Crystal record: Mg4GaPb (Fd-3m)

Mg4GaPb was derived from Mg4GaSn (P4/mmm) by replacing Sn by Pb, then rearranging the Ga and Pb atoms into a pattern of space group Fd-3m.

The geometry is from r2SCAN (VASP, 450 eV cutoff) under symmetry constraints. Values from PBEsol (VASP) and the machine-learned potential MACE-MPA-0 follow a separate relaxation.

Computing times, on virtual CPUs of a shared Intel Xeon server
Method | k-points | One run
r2SCAN (VASP) | 5×5×5 | not given
r2SCAN (GPAW) | 5×5×5 | 35 min on 8 CPUs
PBEsol (VASP) | 5×5×5 | not given
MACE-MPA-0 | n/a | under 1 s on 1 CPU
One run is the wall time to compute the 24-atom cell from scratch, at fixed geometry with those k-points, plus any analysis of its bands, orbitals and charges, which differs between methods.

The density of states is a broadened average over interpolated bands, and can be 20% or more from the value at the Fermi level itself. The k-mesh alone can make changes of about 3% in the density of states, so its trend here is hardly resolved.

Method | Formation energy (eV/atom) | Volume per atom (Å³) | Bulk modulus (GPa) | Density of states within 0.4 eV of E_F (states/eV per atom)
r2SCAN | −0.139 | 24.38 | n/a | 0.35
PBEsol | −0.082 | 24.38 | n/a | 0.36
MACE-MPA-0 | −0.075 | 24.98 | 38 | n/a

It has no band gap in r2SCAN, and the states at the Fermi level are mainly Ga p and Pb p.

At 0 K, MACE-MPA-0 finds no imaginary vibration at the zone centre.

{"space_group": "Fd-3m (No. 227, origin choice 1)", "abc_angstrom": [13.277, 13.277, 13.277], "angles": [90, 90, 90], "sites": [["Mg", "48f", 0, 0, 0.2378], ["Mg", "8a", 0, 0, 0], ["Mg", "8b", 0, 0, 0.5], ["Ga", "16c", 0.125, 0.125, 0.125], ["Pb", "16d", 0.125, 0.125, 0.625]]}